Crystal record: Yb6SeSTe4 (C2/m)

Yb6SeSTe4 was derived from Yb3SeTe2 (Immm; itself made from YbTe by substitution) by replacing 50% of the Se by S in an ordered pattern.

How was it computed?
The geometry is from r2SCAN (VASP, 450 eV cutoff) under symmetry constraints. Single-point runs followed with the hybrid PBEsol0 (VASP).

Computing times, on virtual CPUs of a shared Intel Xeon server
Method | k-points | One run
r2SCAN (VASP) | 4×4×4 | 5.3 min on 2 CPUs
mBJ+SOC (VASP) | 4×4×4 | 7.3 min on 8 CPUs
PBEsol0 (VASP) | 2×2×2 | 5.2 min on 2 CPUs
One run is the wall time to compute the 12-atom cell from scratch, at fixed geometry with those k-points, plus any analysis of its bands, orbitals and charges, which differs between methods.

Spin-orbit coupling is left out of the properties listed below, though the crystal holds Te. The formation energy's elemental references include the S8 molecule. r2SCAN: The 4f electrons are frozen in the core as in Yb2+, so there are no 4f levels or moments. PBEsol0: The 4f electrons are frozen in the core as in Yb2+, so there are no 4f levels or moments. r2SCAN (VASP): With the Yb_2 pseudopotential, volumes can be far from those in all-electron runs with the same functional: YbO's is 5% smaller and YbF2's over 10% smaller, while YbS's is 4% larger.

Where are the atoms?
The crystal is monoclinic (C2/m). Its primitive cell in extended XYZ format, in Å:
12
Lattice="4.3036 6.1464 0 4.2978 -6.1423 0 -2.1518 -3.0732 -6.5039" pbc="T T T"
S 0 0 0
Se 4.301 0.002 0
Te 0 0 -4.302
Te 4.301 0.002 -4.281
Te 2.149 -3.071 -2.223
Te 2.152 3.073 -2.202
Yb 4.288 -3.129 0
Yb 4.313 3.134 0
Yb 4.336 -3.065 -4.537
Yb -0.038 -3.077 -4.537
Yb 6.488 0.008 -1.967
Yb 2.114 -0.004 -1.967

What does the calculation predict?
Method | Band gap (eV) | Formation energy (eV/atom) | Volume per atom (Å³)
r2SCAN | 1.69 | −2.146 | 28.64
PBEsol0 | 2.66 | n/a | n/a

In r2SCAN the gap is indirect; the valence edge is mainly Te p; the conduction edge is mainly Yb d. All-electron LDA in the program FLEUR disagrees on the band gap, giving 0.00 eV. The machine-learned potential PET-OMat-S disagrees on the formation energy, giving −1.365 eV/atom.

What is known of its stability?
At 0 K, PBEsol in the program VASP finds no imaginary vibration at the zone centre.